Tetragonal PbMg4SeTe4 from first principles

This crystal was modelled from PbSn4SeTe4 (I4/mmm; itself made from PbSn4Te5 by substitution) by replacing Sn by Mg.

How was it computed?
The geometry is from r2SCAN (our DFT code, 500 eV cutoff) under symmetry constraints. Values from PBEsol (our DFT code) and the machine-learned potential PET-MAD-S 1.6 follow a separate relaxation.

Computing times, on virtual CPUs of a shared AMD EPYC server
Method | k-points | One run
r2SCAN (our DFT code) | 7×7×7 | 96 s on 1 CPU
PBEsol (our DFT code) | 7×7×7 | 60 s on 1 CPU
SCAN (VASP) | 7×7×7 | not given
HLE17 (VASP) | 7×7×7 | not given
HISS (our DFT code) | 7×7×7 | 44 s on 16 CPUs
HSE06 (our DFT code) | 7×7×7 | 38 s on 16 CPUs
PET-MAD-S 1.6 | n/a | under 1 s on 1 CPU
One run is the wall time to compute the 10-atom cell from scratch, at fixed geometry with those k-points, plus any analysis of its bands, orbitals and charges, which differs between methods.

Spin-orbit coupling is left out of the properties listed below, though the crystal holds Pb and Te.

What does the calculation predict?
Property | Method and value
Band gap (eV) | r2SCAN gives 0.86, PBEsol gives 0.44
Formation energy (eV/atom) | r2SCAN gives −0.919, PBEsol gives −0.768, PET-MAD-S 1.6 gives −0.929
Volume per atom (Å³) | r2SCAN gives 27.01, PBEsol gives 26.32, PET-MAD-S 1.6 gives 27.01
Bulk modulus (GPa) | PBEsol gives 50, PET-MAD-S 1.6 gives 46
Harmonic-mean electron mass (m_e) | r2SCAN gives 0.285, PBEsol gives 0.259

In r2SCAN the gap is indirect; the valence edge is mainly Se p and Pb s; the conduction edge is mainly Mg s. The hybrid HISS in our DFT code disagrees on the band gap, giving 1.14 eV. Local-orbital rev-vdW-DF2 in the program CP2K has no result, as its relaxation didn't settle in 14 steps.

What is known of its stability?
At 0 K, r2SCAN finds no imaginary vibration at the zone centre.

Where are the atoms?
Tetragonal, I4/mmm (No. 139), with a = 4.246 Å, c = 29.962 Å
Se 2b (0, 0, 1/2)
Mg 4e (0, 0, 0.4033), 4e (0, 0, 0.2034)
Te 4e (0, 0, 0.1046), 4e (0, 0, 0.3009)
Pb 2a (0, 0, 0)